Computed properties of Sc4SSeTe4 (Cm)

This crystal was derived from Sb4SSeTe4 (Cm; itself made from Sb2SeTe2 by substitution) by replacing Sb by Sc.

Our DFT code relaxed the cell in r2SCAN+D3(BJ), with our DFT code's soft PAW datasets, plane waves to 500 eV, Gaussian smearing of 0.1 eV. That geometry also served for the hybrid HSE06+D3(BJ) (our DFT code). A copy was also relaxed with rVV10 (our DFT code).

Computing times, on virtual CPUs of a shared AMD EPYC server
Method | k-points | One run
r2SCAN+D3(BJ) (our DFT code) | 7×4×7 | 3.4 min on 1 CPU
r2SCAN+D3(BJ) (VASP) | 7×4×7 | not given
rVV10 (our DFT code) | 7×4×7 | 2.3 min on 1 CPU
HSEsol (our DFT code) | 4×2×4 | 1.8 min on 2 CPUs
HSE06+D3(BJ) (our DFT code) | 7×4×7 | 4.1 min on 8 CPUs
One run is the wall time to compute the 10-atom cell from scratch, at fixed geometry with those k-points, plus any analysis of its bands, orbitals and charges, which differs between methods.

Spin-orbit coupling is left out of the properties listed below, though the crystal holds Te. The formation energy's elemental references include the S8 molecule.

data_Sc4SSeTe4
_symmetry_space_group_name_H-M 'Cm'
_symmetry_Int_Tables_number 8
_cell_length_a 19.8
_cell_length_b 4.019
_cell_length_c 6.958
_cell_angle_alpha 90
_cell_angle_beta 96.75
_cell_angle_gamma 90
loop_
_atom_site_label
_atom_site_fract_x
_atom_site_fract_y
_atom_site_fract_z
S1 0.8433 0 0.6146
Se1 0.3354 0 0.1115
Sc1 0.5942 0 0.1972
Sc2 0.8963 0 0.3043
Sc3 0.0941 0 0.6991
Sc4 0.3955 0 0.7929
Te1 0.1744 0 0.3922
Te2 0.4966 0 0.4984
Te3 0.6747 0 0.8911
Te4 0.9955 0 0.9988

Property | Method and value
Band gap (eV) | r2SCAN+D3(BJ) gives 0.89, HSE06+D3(BJ) gives 1.27, rVV10 gives 0.62
Formation energy (eV/atom) | r2SCAN+D3(BJ) gives −1.604, rVV10 gives −1.350
Volume per atom (Å³) | r2SCAN+D3(BJ) gives 27.50, rVV10 gives 28.20
Harmonic-mean hole mass (m_e) | r2SCAN+D3(BJ) gives 0.31, HSE06+D3(BJ) gives 0.30, rVV10 gives 0.28

In r2SCAN+D3(BJ) the gap is direct; the valence edge is mainly Te p; the conduction edge is mainly Sc d.